Relaxed structures: GeSiC3

Hydrostatic pressure was applied to GeSiC3. The atoms and the lattice relaxed at each pressure.

GeSiC3 (Imm2), relaxed in PBEsol (VASP):
{"group": "Imm2", "cell": {"a": 2.784, "b": 16.151, "c": 4.407}, "sites": [["C", "4d", 0, 0.1204, 0.044], ["C", "4d", 0, 0.303, 0.9608], ["C", "4d", 0, 0.3753, 0.7371], ["Ge", "2a", 0, 0, 0.8813], ["Ge", "2b", 0, 0.5, 0.9141], ["Si", "4d", 0, 0.2017, 0.7354]]}

GeSiC3 (Imm2), at 2.5 GPa, relaxed in r2SCAN (VASP):
{"group": "Imm2", "cell": {"a": 2.791, "b": 16.104, "c": 4.38}, "sites": [["C", "4d", 0, 0.1203, 0.9591], ["C", "4d", 0, 0.3025, 0.037], ["C", "4d", 0, 0.3758, 0.261], ["Ge", "2a", 0, 0, 0.1208], ["Ge", "2b", 0, 0.5, 0.0846], ["Si", "4d", 0, 0.2018, 0.2652]]}

GeSiC3 (Imm2), at 2.5 GPa, relaxed in PBEsol (VASP):
{"group": "Imm2", "cell": {"a": 2.774, "b": 16.082, "c": 4.391}, "sites": [["C", "4d", 0, 0.1202, 0.0439], ["C", "4d", 0, 0.3031, 0.9609], ["C", "4d", 0, 0.3756, 0.7372], ["Ge", "2a", 0, 0, 0.8804], ["Ge", "2b", 0, 0.5, 0.9141], ["Si", "4d", 0, 0.2017, 0.7358]]}

GeSiC3 (Imm2), at 5 GPa, relaxed in r2SCAN (VASP):
{"group": "Imm2", "cell": {"a": 2.781, "b": 16.041, "c": 4.366}, "sites": [["C", "4d", 0, 0.124, 0.739], ["C", "4d", 0, 0.1975, 0.963], ["C", "4d", 0, 0.3799, 0.0409], ["Ge", "2a", 0, 0, 0.9155], ["Ge", "2b", 0, 0.5, 0.8786], ["Si", "4d", 0, 0.2982, 0.7351]]}

GeSiC3 (Imm2), at 5 GPa, relaxed in PBEsol (VASP):
{"group": "Imm2", "cell": {"a": 2.764, "b": 16.016, "c": 4.377}, "sites": [["C", "4d", 0, 0.1242, 0.2627], ["C", "4d", 0, 0.1969, 0.0391], ["C", "4d", 0, 0.38, 0.9563], ["Ge", "2a", 0, 0, 0.0857], ["Ge", "2b", 0, 0.5, 0.1204], ["Si", "4d", 0, 0.2983, 0.2638]]}

GeSiC3 (Imm2), at 7.5 GPa, relaxed in r2SCAN (VASP):
{"group": "Imm2", "cell": {"a": 2.771, "b": 15.982, "c": 4.353}, "sites": [["C", "4d", 0, 0.1238, 0.739], ["C", "4d", 0, 0.1974, 0.9629], ["C", "4d", 0, 0.38, 0.0408], ["Ge", "2a", 0, 0, 0.9156], ["Ge", "2b", 0, 0.5, 0.8781], ["Si", "4d", 0, 0.2982, 0.7354]]}

GeSiC3 (Imm2), at 7.5 GPa, relaxed in PBEsol (VASP):
{"group": "Imm2", "cell": {"a": 2.754, "b": 15.954, "c": 4.364}, "sites": [["C", "4d", 0, 0.124, 0.7373], ["C", "4d", 0, 0.1968, 0.9609], ["C", "4d", 0, 0.3801, 0.0436], ["Ge", "2a", 0, 0, 0.9143], ["Ge", "2b", 0, 0.5, 0.8789], ["Si", "4d", 0, 0.2983, 0.7365]]}
